Relaxed structures: MgSeO4

In MgSeO4, every Mg atom was replaced by Cu or Cd. Each began in the structure of MgSeO4, and the atoms and the lattice relaxed within its symmetry.

CuSeO4 (Cmcm), spin-polarized, unstable to distortion according to a learned potential, relaxed in PBE:
{"group": "Cmcm", "cell": {"a": 5.581, "b": 8.143, "c": 6.728}, "sites": [["Cu", "4a", 0, 0, 0], ["O", "8f", 0, 0.236, 0.0404], ["O", "8g", 0.2464, 0.4671, 0.25], ["Se", "4c", 0, 0.3451, 0.25]]}

CdSeO4 (Cmcm), relaxed in PBE:
{"group": "Cmcm", "cell": {"a": 5.693, "b": 8.684, "c": 7.368}, "sites": [["Cd", "4a", 0, 0, 0], ["O", "8f", 0, 0.2555, 0.0588], ["O", "8g", 0.2404, 0.4695, 0.25], ["Se", "4c", 0, 0.3547, 0.25]]}

CdSeO4 (Cmcm), held on the lattice of MgSeO4, relaxed in PBE:
{"group": "Cmcm", "cell": {"a": 5.497, "b": 8.342, "c": 6.681}, "sites": [["Cd", "4a", 0, 0, 0], ["O", "8f", 0, 0.2702, 0.0382], ["O", "8g", 0.2371, 0.4945, 0.25], ["Se", "4c", 0, 0.3687, 0.25]]}
